Crystal record: Li6CoSn2 (P-62m)

This crystal was built from Li6CoBi2 (P-62m; itself made from Hf6CoBi2 by substitution) by replacing Bi by Sn.

Method
Structure relaxed by PBEsol in the program VASP. Relaxed separately: the machine-learned potential PET-OMat-S.

Computing times, on virtual CPUs of a shared server
Method | k-points | Work | Runs | Total CPU time
PBEsol (VASP) | 4×4×10 | 6 cells of 9 atoms, relaxed | 50 | 2.6 h
PET-OMat-S | n/a | 6 cells of 9 atoms, relaxed, some with phonons and elastic constants | 145 | 0.9 min
This crystal was computed as one of a series. A total includes any relaxation, mostly from another method's geometry, and further runs for band edges, spin states, other properties or references, whose cells and meshes can differ.

A machine-learned potential finds that this structure, once disturbed, distorts and gains at least 27 meV per atom. In a related crystal, the density of states at E_F still moved on a denser k-mesh. The density of states is a broadened average over interpolated bands, and can be 20% or more from the value at the Fermi level itself. The spins were started parallel, and another order may lie lower.

Structure
The crystal is hexagonal (P-62m). Its primitive cell in extended XYZ format, in Å:
9
Lattice="7.9047 0 0 -3.9524 6.8457 0 0 0 2.8347" pbc="T T T"
Li 5.158 0 1.417
Li 1.373 2.379 1.417
Li -2.579 4.467 1.417
Li 2.238 0 0
Li 2.833 4.908 0
Li -1.119 1.938 0
Co 0 0 1.417
Sn 0 4.564 0
Sn 3.952 2.282 0

Properties
Property | PBEsol | PET-OMat-S
Formation energy (eV/atom) | −0.058 | −0.079
Spin moment per atom (μB) | 0.09 | n/a
Volume per atom (Å³) | 17.04 | 17.87
Bulk modulus (GPa) | n/a | 32
Density of states at E_F (states/eV per atom) | 0.62 | n/a

It has no band gap in PBEsol, and the states at the Fermi level are mainly Co d.

Stability
At 0 K, PET-OMat-S finds it unstable, with imaginary vibration at the zone centre (down to 29i cm⁻¹).